Relaxed structures: Ag2GaBS4

In Ag2GaBS4, a fraction x of the Ga atoms was replaced by Al. Every composition used one cell of 16 atoms with 2 of these sites, and the atoms and the lattice relaxed.

Ag2GaBS4 (C2), relaxed in HSE06 (VASP):
{"group": "C2", "cell": {"a": 7.937, "b": 9.567, "c": 5.612, "beta": 135.0}, "sites": [["Ag", "2a", 0, 0, 0], ["Ag", "2b", 0, 0.75, 0.5], ["B", "2b", 0, 0.25, 0.5], ["Ga", "2a", 0, 0.5, 0], ["S", "4c", 0.1836, 0.3628, 0.9026], ["S", "4c", 0.219, 0.1372, 0.5354]]}

Ag2GaBS4 (started in C2), relaxed in PBEsol (VASP) (doubtful: it relaxed to a cell whose proportions differ from the given one's by over 8%):
{"group": "I-4", "cell": {"a": 5.497, "c": 9.658}, "sites": [["Ag", "2a", 0, 0, 0], ["Ag", "2d", 0, 0.5, 0.75], ["B", "2c", 0, 0.5, 0.25], ["Ga", "2b", 0, 0, 0.5], ["S", "8g", 0.1912, 0.7191, 0.3621]]}

Ag2GaBS4 (C2), relaxed in r2SCAN (VASP):
{"group": "C2", "cell": {"a": 7.925, "b": 9.549, "c": 5.604, "beta": 134.99}, "sites": [["Ag", "2a", 0, 0.0001, 0], ["Ag", "2b", 0, 0.25, 0.5], ["B", "2b", 0, 0.75, 0.5], ["Ga", "2a", 0, 0.4999, 0], ["S", "4c", 0.1855, 0.6371, 0.9051], ["S", "4c", 0.2196, 0.863, 0.534]]}

Ag4AlGaB2S8 (C2), relaxed in r2SCAN (VASP):
{"group": "C2", "cell": {"a": 7.91, "b": 9.547, "c": 7.91, "beta": 90.02}, "sites": [["Ag", "2a", 0, 0.9993, 0], ["Ag", "2b", 0, 0.5005, 0.5], ["Ag", "4c", 0.2465, 0.7501, 0.2455], ["Al", "2a", 0, 0.5006, 0], ["B", "4c", 0.2492, 0.25, 0.2512], ["Ga", "2b", 0, 0.9995, 0.5], ["S", "4c", 0.0459, 0.1375, 0.2672], ["S", "4c", 0.0496, 0.6348, 0.7696], ["S", "4c", 0.23, 0.3658, 0.0502], ["S", "4c", 0.2332, 0.8619, 0.5453]]}

Ag2AlBS4 (C2), relaxed in HSE06 (VASP):
{"group": "C2", "cell": {"a": 7.906, "b": 9.549, "c": 5.59, "beta": 134.99}, "sites": [["Ag", "2a", 0, 0.9999, 0], ["Ag", "2b", 0, 0.75, 0.5], ["Al", "2a", 0, 0.5, 0], ["B", "2b", 0, 0.25, 0.5], ["S", "4c", 0.1804, 0.3645, 0.9014], ["S", "4c", 0.2209, 0.1355, 0.5404]]}

Ag2AlBS4 (started in C2), relaxed in r2SCAN (VASP):
{"group": "I-4", "cell": {"a": 5.583, "c": 9.547}, "sites": [["Ag", "2a", 0, 0, 0], ["Ag", "2c", 0, 0.5, 0.25], ["Al", "2b", 0, 0, 0.5], ["B", "2d", 0, 0.5, 0.75], ["S", "8g", 0.1822, 0.2783, 0.6353]]}
